Relaxed structures: CdZnSe2

In CdZnSe2, a fraction x of the Zn atoms was replaced by Mg. Every composition used one cell of 8 atoms with 2 of these sites, and the atoms and the lattice relaxed.

CdZnSe2 (Pmc21), relaxed in PBEsol (VASP):
{"group": "Pmc2_1", "cell": {"a": 4.118, "b": 7.204, "c": 6.791}, "sites": [["Cd", "2b", 0.5, 0.1707, 0.5031], ["Se", "2a", 0, 0.3505, 0.359], ["Se", "2b", 0.5, 0.1797, 0.891], ["Zn", "2a", 0, 0.3378, 0.9987]]}

Cd2MgZnSe4 (Pm), relaxed in PBEsol (VASP):
{"group": "Pm", "cell": {"a": 6.864, "b": 4.189, "c": 7.278, "beta": 90.14}, "sites": [["Cd", "1b", 0.0034, 0.5, 0.1723], ["Cd", "1b", 0.5007, 0.5, 0.8328], ["Mg", "1a", 0.9983, 0, 0.6629], ["Se", "1a", 0.3727, 0, 0.6485], ["Se", "1a", 0.8561, 0, 0.3384], ["Se", "1b", 0.3884, 0.5, 0.1815], ["Se", "1b", 0.8844, 0.5, 0.8298], ["Zn", "1a", 0.4995, 0, 0.3338]]}
